Relaxed structures: CoNi7

Biaxial strain was applied to CoNi7 in the (001) plane. Positive strain is tensile. The atoms and the rest of the lattice relaxed, so that the only stress is the imposed one.

CoNi7 (Fm-3m), spin-polarized, relaxed in LDA (Quantum ESPRESSO):
{"group": "Fm-3m", "cell": {"a": 6.847}, "sites": [["Co", "4a", 0, 0, 0], ["Ni", "4b", 0, 0, 0.5], ["Ni", "24d", 0, 0.25, 0.25]]}

CoNi7 (Fm-3m), -0.5% biaxial strain in the (001) plane, spin-polarized, relaxed in PBEsol (VASP):
{"group": "I4/mmm", "cell": {"a": 4.871, "c": 6.963}, "sites": [["Co", "2a", 0, 0, 0], ["Ni", "2b", 0, 0, 0.5], ["Ni", "4c", 0, 0.5, 0], ["Ni", "8f", 0.25, 0.25, 0.25]]}

CoNi7 (Fm-3m), -0.5% biaxial strain in the (001) plane, spin-polarized, relaxed in LDA (Quantum ESPRESSO):
{"group": "I4/mmm", "cell": {"a": 4.818, "c": 6.887}, "sites": [["Co", "2a", 0, 0, 0], ["Ni", "2b", 0, 0, 0.5], ["Ni", "4c", 0, 0.5, 0], ["Ni", "8f", 0.25, 0.25, 0.25]]}

CoNi7 (Fm-3m), -1% biaxial strain in the (001) plane, spin-polarized, relaxed in PBEsol (VASP):
{"group": "I4/mmm", "cell": {"a": 4.846, "c": 7.001}, "sites": [["Co", "2a", 0, 0, 0], ["Ni", "2b", 0, 0, 0.5], ["Ni", "4c", 0, 0.5, 0], ["Ni", "8f", 0.25, 0.25, 0.25]]}

CoNi7 (Fm-3m), -1% biaxial strain in the (001) plane, spin-polarized, relaxed in LDA (Quantum ESPRESSO):
{"group": "I4/mmm", "cell": {"a": 4.793, "c": 6.925}, "sites": [["Co", "2a", 0, 0, 0], ["Ni", "2b", 0, 0, 0.5], ["Ni", "4c", 0, 0.5, 0], ["Ni", "8f", 0.25, 0.25, 0.25]]}

CoNi7 (Fm-3m), -1.5% biaxial strain in the (001) plane, spin-polarized, relaxed in PBEsol (VASP):
{"group": "I4/mmm", "cell": {"a": 4.822, "c": 7.04}, "sites": [["Co", "2a", 0, 0, 0], ["Ni", "2b", 0, 0, 0.5], ["Ni", "4c", 0, 0.5, 0], ["Ni", "8f", 0.25, 0.25, 0.25]]}

CoNi7 (Fm-3m), -1.5% biaxial strain in the (001) plane, spin-polarized, relaxed in LDA (Quantum ESPRESSO):
{"group": "I4/mmm", "cell": {"a": 4.769, "c": 6.964}, "sites": [["Co", "2a", 0, 0, 0], ["Ni", "2b", 0, 0, 0.5], ["Ni", "4c", 0, 0.5, 0], ["Ni", "8f", 0.25, 0.25, 0.25]]}

CoNi7 (Fm-3m), -1.5% biaxial strain in the (001) plane, other dimensions held, spin-polarized, relaxed in PBEsol (VASP):
{"group": "I4/mmm", "cell": {"a": 4.822, "c": 6.923}, "sites": [["Co", "2a", 0, 0, 0], ["Ni", "2b", 0, 0, 0.5], ["Ni", "4c", 0, 0.5, 0], ["Ni", "8f", 0.25, 0.25, 0.25]]}

CoNi7 (Fm-3m), -1.5% biaxial strain in the (001) plane, other dimensions held, spin-polarized, relaxed in LDA (Quantum ESPRESSO):
{"group": "I4/mmm", "cell": {"a": 4.769, "c": 6.847}, "sites": [["Co", "2a", 0, 0, 0], ["Ni", "2b", 0, 0, 0.5], ["Ni", "4c", 0, 0.5, 0], ["Ni", "8f", 0.25, 0.25, 0.25]]}
